Relaxed structures: Hf8N5

A uniaxial stress strained Hf8N5 along [001]. Positive strain is tensile. The atoms and the rest of the lattice relaxed, so that the only stress is the imposed one.

Hf8N5 (P-4m2), +1.2% uniaxial strain along [001], relaxed in r2SCAN (VASP):
{"group": "P-4m2", "cell": {"a": 4.473, "c": 9.248}, "sites": [["Hf", "2e", 0, 0, 0.2568], ["Hf", "2f", 0.5, 0.5, 0.2447], ["Hf", "2g", 0, 0.5, 0.5118], ["Hf", "2g", 0, 0.5, 0.9884], ["N", "1a", 0, 0, 0], ["N", "1b", 0.5, 0.5, 0], ["N", "1d", 0, 0, 0.5], ["N", "2g", 0, 0.5, 0.7543]]}

Hf8N5 (P-4m2), +1.2% uniaxial strain along [001], relaxed in PBEsol (VASP):
{"group": "P-4m2", "cell": {"a": 4.454, "c": 9.185}, "sites": [["Hf", "2e", 0, 0, 0.2559], ["Hf", "2f", 0.5, 0.5, 0.2436], ["Hf", "2g", 0, 0.5, 0.5124], ["Hf", "2g", 0, 0.5, 0.9876], ["N", "1a", 0, 0, 0], ["N", "1b", 0.5, 0.5, 0], ["N", "1d", 0, 0, 0.5], ["N", "2g", 0, 0.5, 0.7532]]}

Hf8N5 (P-4m2), +2.4% uniaxial strain along [001], relaxed in r2SCAN (VASP):
{"group": "P-4m2", "cell": {"a": 4.462, "c": 9.357}, "sites": [["Hf", "2e", 0, 0, 0.2575], ["Hf", "2f", 0.5, 0.5, 0.244], ["Hf", "2g", 0, 0.5, 0.5128], ["Hf", "2g", 0, 0.5, 0.9878], ["N", "1a", 0, 0, 0], ["N", "1b", 0.5, 0.5, 0], ["N", "1d", 0, 0, 0.5], ["N", "2g", 0, 0.5, 0.7546]]}

Hf8N5 (P-4m2), +2.4% uniaxial strain along [001], relaxed in PBEsol (VASP):
{"group": "P-4m2", "cell": {"a": 4.443, "c": 9.294}, "sites": [["Hf", "2e", 0, 0, 0.2564], ["Hf", "2f", 0.5, 0.5, 0.2426], ["Hf", "2g", 0, 0.5, 0.5137], ["Hf", "2g", 0, 0.5, 0.9868], ["N", "1a", 0, 0, 0], ["N", "1b", 0.5, 0.5, 0], ["N", "1d", 0, 0, 0.5], ["N", "2g", 0, 0.5, 0.7535]]}

Hf8N5 (P-4m2), +3.6% uniaxial strain along [001], relaxed in r2SCAN (VASP):
{"group": "P-4m2", "cell": {"a": 4.451, "c": 9.467}, "sites": [["Hf", "2e", 0, 0, 0.2583], ["Hf", "2f", 0.5, 0.5, 0.2434], ["Hf", "2g", 0, 0.5, 0.5137], ["Hf", "2g", 0, 0.5, 0.9873], ["N", "1a", 0, 0, 0], ["N", "1b", 0.5, 0.5, 0], ["N", "1d", 0, 0, 0.5], ["N", "2g", 0, 0.5, 0.755]]}

Hf8N5 (P-4m2), +3.6% uniaxial strain along [001], relaxed in PBEsol (VASP):
{"group": "P-4m2", "cell": {"a": 4.434, "c": 9.402}, "sites": [["Hf", "2e", 0, 0, 0.257], ["Hf", "2f", 0.5, 0.5, 0.2416], ["Hf", "2g", 0, 0.5, 0.515], ["Hf", "2g", 0, 0.5, 0.9861], ["N", "1a", 0, 0, 0], ["N", "1b", 0.5, 0.5, 0], ["N", "1d", 0, 0, 0.5], ["N", "2g", 0, 0.5, 0.7537]]}

Hf8N5 (P-4m2), +3.6% uniaxial strain along [001], other dimensions held, relaxed in r2SCAN (VASP):
{"group": "P-4m2", "cell": {"a": 4.485, "c": 9.467}, "sites": [["Hf", "2e", 0, 0, 0.258], ["Hf", "2f", 0.5, 0.5, 0.2431], ["Hf", "2g", 0, 0.5, 0.5139], ["Hf", "2g", 0, 0.5, 0.987], ["N", "1a", 0, 0, 0], ["N", "1b", 0.5, 0.5, 0], ["N", "1d", 0, 0, 0.5], ["N", "2g", 0, 0.5, 0.755]]}

Hf8N5 (P-4m2), +3.6% uniaxial strain along [001], other dimensions held, relaxed in PBEsol (VASP):
{"group": "P-4m2", "cell": {"a": 4.466, "c": 9.402}, "sites": [["Hf", "2e", 0, 0, 0.2568], ["Hf", "2f", 0.5, 0.5, 0.2414], ["Hf", "2g", 0, 0.5, 0.5151], ["Hf", "2g", 0, 0.5, 0.9859], ["N", "1a", 0, 0, 0], ["N", "1b", 0.5, 0.5, 0], ["N", "1d", 0, 0, 0.5], ["N", "2g", 0, 0.5, 0.7537]]}
